Relaxed structures: TiSi

In TiSi, every Si atom was replaced by C, Al or Ge. Each began in the structure of TiSi, and the atoms and the lattice relaxed within its symmetry.

TiSi (Cmmm), relaxed in SCAN+rVV10 (VASP):
{"group": "Cmmm", "cell": {"a": 3.6, "b": 4.272, "c": 3.779}, "sites": [["Si", "2d", 0, 0, 0.5], ["Ti", "2b", 0, 0.5, 0]]}

TiC (Cmmm), unstable to distortion according to a learned potential, relaxed in r2SCAN (our DFT code):
{"group": "Cmmm", "cell": {"a": 3.121, "b": 4.722, "c": 2.886}, "sites": [["C", "2d", 0, 0, 0.5], ["Ti", "2b", 0, 0.5, 0]]}

TiC (Cmmm), unstable to distortion according to a learned potential, relaxed in PBEsol (VASP):
{"group": "Cmmm", "cell": {"a": 3.132, "b": 4.562, "c": 2.865}, "sites": [["C", "2d", 0, 0, 0.5], ["Ti", "2b", 0, 0.5, 0]]}

TiC (Cmmm), unstable to distortion according to a learned potential, relaxed in SCAN+rVV10 (VASP):
{"group": "Cmmm", "cell": {"a": 3.116, "b": 4.698, "c": 2.889}, "sites": [["C", "2d", 0, 0, 0.5], ["Ti", "2b", 0, 0.5, 0]]}

TiC (Cmmm), unstable to distortion according to a learned potential, relaxed in HSE06 (our DFT code):
{"group": "Cmmm", "cell": {"a": 3.094, "b": 4.726, "c": 2.876}, "sites": [["C", "2d", 0, 0, 0.5], ["Ti", "2b", 0, 0.5, 0]]}

TiC (Cmmm), unstable to distortion according to a learned potential, relaxed in LDA (CP2K):
{"group": "Cmmm", "cell": {"a": 3.095, "b": 4.535, "c": 2.847}, "sites": [["C", "2d", 0, 0, 0.5], ["Ti", "2b", 0, 0.5, 0]]}

TiGe (Cmmm), unstable to distortion according to a learned potential, relaxed in r2SCAN (our DFT code):
{"group": "Cmmm", "cell": {"a": 3.695, "b": 4.676, "c": 3.709}, "sites": [["Ge", "2d", 0, 0, 0.5], ["Ti", "2b", 0, 0.5, 0]]}

TiGe (Cmmm), unstable to distortion according to a learned potential, relaxed in PBEsol (VASP):
{"group": "Cmmm", "cell": {"a": 3.67, "b": 4.555, "c": 3.724}, "sites": [["Ge", "2d", 0, 0, 0.5], ["Ti", "2b", 0, 0.5, 0]]}

TiGe (Cmmm), unstable to distortion according to a learned potential, relaxed in LDA (our DFT code):
{"group": "Cmmm", "cell": {"a": 3.634, "b": 4.493, "c": 3.695}, "sites": [["Ge", "2d", 0, 0, 0.5], ["Ti", "2b", 0, 0.5, 0]]}

TiGe (Cmmm), unstable to distortion according to a learned potential, relaxed in SCAN+rVV10 (VASP):
{"group": "Cmmm", "cell": {"a": 3.692, "b": 4.578, "c": 3.703}, "sites": [["Ge", "2d", 0, 0, 0.5], ["Ti", "2b", 0, 0.5, 0]]}

TiGe (Cmmm), unstable to distortion according to a learned potential, relaxed in HSE06 (our DFT code):
{"group": "Cmmm", "cell": {"a": 3.666, "b": 4.656, "c": 3.721}, "sites": [["Ge", "2d", 0, 0, 0.5], ["Ti", "2b", 0, 0.5, 0]]}

TiGe (Cmmm), held on the lattice of TiSi, relaxed in r2SCAN (our DFT code):
{"group": "Cmmm", "cell": {"a": 3.655, "b": 4.134, "c": 3.805}, "sites": [["Ge", "2d", 0, 0, 0.5], ["Ti", "2b", 0, 0.5, 0]]}

TiGe (Cmmm), held on the lattice of TiSi, relaxed in PBEsol (VASP):
{"group": "Cmmm", "cell": {"a": 3.632, "b": 4.103, "c": 3.788}, "sites": [["Ge", "2d", 0, 0, 0.5], ["Ti", "2b", 0, 0.5, 0]]}

TiGe (Cmmm), held on the lattice of TiSi, relaxed in SCAN+rVV10 (VASP):
{"group": "Cmmm", "cell": {"a": 3.6, "b": 4.271, "c": 3.779}, "sites": [["Ge", "2d", 0, 0, 0.5], ["Ti", "2b", 0, 0.5, 0]]}

TiGe (Cmmm), held on the lattice of TiSi, relaxed in HSE06 (our DFT code):
{"group": "Cmmm", "cell": {"a": 3.605, "b": 4.202, "c": 3.794}, "sites": [["Ge", "2d", 0, 0, 0.5], ["Ti", "2b", 0, 0.5, 0]]}

TiGe (Cmmm), held on the lattice of TiSi, relaxed in LDA (CP2K):
{"group": "Cmmm", "cell": {"a": 3.577, "b": 4.093, "c": 3.766}, "sites": [["Ge", "2d", 0, 0, 0.5], ["Ti", "2b", 0, 0.5, 0]]}
